Relaxed structures: Ge3SiO8

The amount of Cl in Ge3SiO8 was varied, by putting it in place of one O atom (site 4 of 4) in cells of 24 and 12 atoms. In each cell the atoms and the lattice relaxed.

Cl substituting for O (site 4 of 4) in Ge3SiO8 (P2/m), 6.25% Cl, relaxed in r2SCAN (VASP):
24
Lattice="-4.5145 2.869 -0.1558 4.5145 2.869 0.1558 -0.3146 -2.869 -9.1918" pbc="T T T"
O -1.242 -1.44 -8.521
O -1.242 1.44 -8.521
O -3.611 0 -8.05
O 0.816 0 -7.973
Ge -2.735 1.512 -7.243
Ge 1.779 1.357 -7.087
O 2.635 0 -6.257
Cl -1.478 0 -6.092
O -3.81 1.387 -5.571
O 0.705 1.482 -5.415
Ge 0.177 0 -4.301
Ge 0.087 2.869 -4.333
O -0.846 1.443 -3.545
O 3.669 1.426 -3.389
O -3.026 2.869 -3.158
O 1.455 2.869 -3.015
Ge -2.234 1.428 -2.219
Ge 2.281 1.441 -2.063
O -1.371 2.869 -1.337
O 3.145 2.869 -1.188
O 0.78 1.426 -0.846
O 0.78 4.312 -0.846
Si -0.102 2.869 -0.086
Si 4.44 2.869 0.103

Cl substituting for O (site 4 of 4) in Ge3SiO8 (P2/m), 6.25% Cl, relaxed in PBEsol (VASP):
24
Lattice="-4.5234 2.8766 -0.1542 4.5234 2.8766 0.1542 -0.311 -2.8766 -9.2178" pbc="T T T"
O -1.239 -1.443 -8.545
O -1.239 1.443 -8.545
O -3.616 0 -8.066
O 0.821 0 -7.992
Ge -2.735 1.516 -7.263
Ge 1.788 1.36 -7.109
O 2.647 0 -6.272
Cl -1.474 0 -6.113
O -3.816 1.395 -5.585
O 0.707 1.482 -5.431
Ge 0.085 2.877 -4.35
Ge 0.18 0 -4.31
O -0.851 1.443 -3.564
O 3.672 1.433 -3.41
O -3.03 2.877 -3.164
O 1.456 2.877 -3.021
Ge -2.238 1.43 -2.223
Ge 2.286 1.447 -2.069
O -1.371 2.877 -1.344
O 3.156 2.877 -1.194
O 0.782 1.429 -0.844
O 0.782 4.324 -0.844
Si -0.101 2.877 -0.086
Si 4.451 2.877 0.103

Cl substituting for O (site 4 of 4) in Ge3SiO8 (P2/m), 12.5% Cl, relaxed in r2SCAN (VASP):
12
Lattice="0 -2.8546 0 -4.373 0 -0.1081 -0.3231 0 -11.0101" pbc="T T T"
O -1.229 -1.427 -10.547
O -3.518 0 -10.194
Ge -2.668 -1.427 -9.27
Cl -1.395 0 -7.795
O -3.691 -1.427 -5.735
Ge -4.244 0 -4.763
O -0.944 -1.427 -3.888
O -3.06 0 -3.357
Ge -2.201 -1.427 -2.489
O -1.343 0 -1.605
O -3.637 -1.427 -1.23
Si -0.085 0 -0.332

Cl substituting for O (site 4 of 4) in Ge3SiO8 (P2/m), 12.5% Cl, relaxed in PBEsol (VASP):
12
Lattice="0 -2.8584 0 -4.3902 0 -0.0997 -0.3028 0 -11.0275" pbc="T T T"
O -1.204 -1.429 -10.565
O -3.512 0 -10.188
Ge -2.64 -1.429 -9.275
Cl -1.382 0 -7.794
O -3.709 -1.429 -5.747
Ge -4.265 0 -4.766
O -0.952 -1.429 -3.903
O -3.073 0 -3.356
Ge -2.205 -1.429 -2.492
O -1.343 0 -1.609
O -3.644 -1.429 -1.221
Si -0.078 0 -0.332
